Monoclinic Cs2Li3H5 from first principles

Cs2Li3H5 was derived from K2Na3H5 (C2/m) by replacing K by Cs, then replacing Na by Li.

The geometry is from r2SCAN (our DFT code, 500 eV cutoff) under symmetry constraints. Single-point runs followed with the hybrid HSE06 (our DFT code). Values from PBEsol (our DFT code) follow a separate relaxation.

Computing times, on virtual CPUs of a shared AMD EPYC server
Method | k-points | One run
r2SCAN (our DFT code) | 7×7×7 | 58 s on 1 CPU
PBEsol (our DFT code) | 7×7×7 | 40 s on 1 CPU
r2SCAN+D4 (our DFT code) | 7×7×7 | 37 s on 1 CPU
mTASK (VASP) | 7×7×7 | not given
HSE06 (our DFT code) | 4×4×4 | 34 s on 1 CPU
DD-r2SCANH (our DFT code) | 4×4×4 | 67 s on 1 CPU
One run is the wall time to compute the 10-atom cell from scratch, at fixed geometry with those k-points, plus any analysis of its bands, orbitals and charges, which differs between methods. One run of DD-r2SCANH (our DFT code) leaves out the run for its permittivity.

An atom moved by 0.9 Å as the cell relaxed, so its bonds may not be those that it was built with. The cell's proportions changed by 34% as it relaxed.

Property | r2SCAN | HSE06 | PBEsol
Band gap (eV) | 3.27 | 3.81 | 2.65
Formation energy (eV/atom) | −0.329 | n/a | −0.291
Volume per atom (Å³) | 17.20 | n/a | 16.36
Mean static permittivity | n/a | n/a | 25.0

In r2SCAN the gap is indirect; the valence edge is mainly H s; the conduction edge is mainly Li s and Cs d. mTASK in the program VASP disagrees on the band gap, giving 6.67 eV. The hybrid DD-r2SCANH in our DFT code disagrees on the band gap, giving 5.12 eV. The machine-learned potential MACE-MPA-0 has no result, as it relaxes the parent to another structure.

At 0 K, r2SCAN finds it unstable, with imaginary vibration at the zone centre (down to 113i cm⁻¹), though PBEsol finds no imaginary vibration at the zone centre.

The crystal is monoclinic (C2/m). Its primitive cell in POSCAR format:
Cs2Li3H5
1.0
0 -3.6492 0
-6.4546 1.8246 -0.9851
-2.3309 1.8246 -7.6567
H Li Cs
5 3 2
Direct
0.5 0.5 0.5
0.9008 0.0805 0.7212
0.0992 0.9195 0.2788
0.5872 0.2427 0.9318
0.4128 0.7573 0.0682
0 0 0
0.5358 0.7847 0.287
0.4642 0.2153 0.713
0.807 0.34 0.274
0.193 0.66 0.726